Relaxed structures: GaAlN2

Biaxial strain was applied to GaAlN2 in the (10-10) plane. Positive strain is tensile. The atoms and the rest of the lattice relaxed, so that the only stress is the imposed one.

GaAlN2 (P3m1), +0.5% biaxial strain in the (10-10) plane, relaxed in PBEsol (Quantum ESPRESSO):
{"group": "Cm", "cell": {"a": 5.434, "b": 3.163, "c": 15.349, "beta": 90.0}, "sites": [["Al", "2a", 0.3336, 0, 0.996], ["Al", "2a", 0.4998, 0.5, 0.8334], ["Al", "2a", 0.4998, 0.5, 0.1585], ["Ga", "2a", 0.3336, 0, 0.3258], ["Ga", "2a", 0.3336, 0, 0.6671], ["Ga", "2a", 0.4997, 0.5, 0.4963], ["N", "2a", 0.3341, 0, 0.7955], ["N", "2a", 0.3341, 0, 0.4538], ["N", "2a", 0.3341, 0, 0.12], ["N", "2a", 0.4991, 0.5, 0.2826], ["N", "2a", 0.4992, 0.5, 0.6243], ["N", "2a", 0.4992, 0.5, 0.9575]]}

GaAlN2 (P3m1), +1% biaxial strain in the (10-10) plane, relaxed in PBEsol (Quantum ESPRESSO):
{"group": "Cm", "cell": {"a": 5.417, "b": 3.179, "c": 15.425, "beta": 90.01}, "sites": [["Al", "2a", 0.0003, 0, 0.8414], ["Al", "2a", 0.0005, 0, 0.1665], ["Al", "2a", 0.1662, 0.5, 0.0038], ["Ga", "2a", 0.0006, 0, 0.5036], ["Ga", "2a", 0.1661, 0.5, 0.3328], ["Ga", "2a", 0.1662, 0.5, 0.6741], ["N", "2a", 0.0015, 0, 0.0427], ["N", "2a", 0.0016, 0, 0.3758], ["N", "2a", 0.0017, 0, 0.7175], ["N", "2a", 0.1651, 0.5, 0.8801], ["N", "2a", 0.1651, 0.5, 0.5463], ["N", "2a", 0.1652, 0.5, 0.2047]]}

GaAlN2 (P3m1), +1.5% biaxial strain in the (10-10) plane, relaxed in PBEsol (Quantum ESPRESSO):
{"group": "Cm", "cell": {"a": 5.401, "b": 3.195, "c": 15.502, "beta": 90.01}, "sites": [["Al", "2a", 0.334, 0, 0.9963], ["Al", "2a", 0.4993, 0.5, 0.8336], ["Al", "2a", 0.4995, 0.5, 0.1587], ["Ga", "2a", 0.334, 0, 0.326], ["Ga", "2a", 0.3342, 0, 0.6672], ["Ga", "2a", 0.4992, 0.5, 0.4965], ["N", "2a", 0.3356, 0, 0.7952], ["N", "2a", 0.3357, 0, 0.4536], ["N", "2a", 0.3357, 0, 0.1199], ["N", "2a", 0.4975, 0.5, 0.2824], ["N", "2a", 0.4976, 0.5, 0.6241], ["N", "2a", 0.4977, 0.5, 0.9572]]}

GaAlN2 (P3m1), +1.5% biaxial strain in the (10-10) plane, other dimensions held, relaxed in PBEsol (Quantum ESPRESSO):
{"group": "Cm", "cell": {"a": 5.452, "b": 3.195, "c": 15.502, "beta": 90.0}, "sites": [["Al", "2a", 0.3337, 0, 0.9961], ["Al", "2a", 0.4996, 0.5, 0.8335], ["Al", "2a", 0.4997, 0.5, 0.1586], ["Ga", "2a", 0.3337, 0, 0.3259], ["Ga", "2a", 0.3338, 0, 0.6671], ["Ga", "2a", 0.4995, 0.5, 0.4964], ["N", "2a", 0.3347, 0, 0.7953], ["N", "2a", 0.3348, 0, 0.4537], ["N", "2a", 0.3348, 0, 0.12], ["N", "2a", 0.4985, 0.5, 0.2825], ["N", "2a", 0.4986, 0.5, 0.6242], ["N", "2a", 0.4986, 0.5, 0.9573]]}
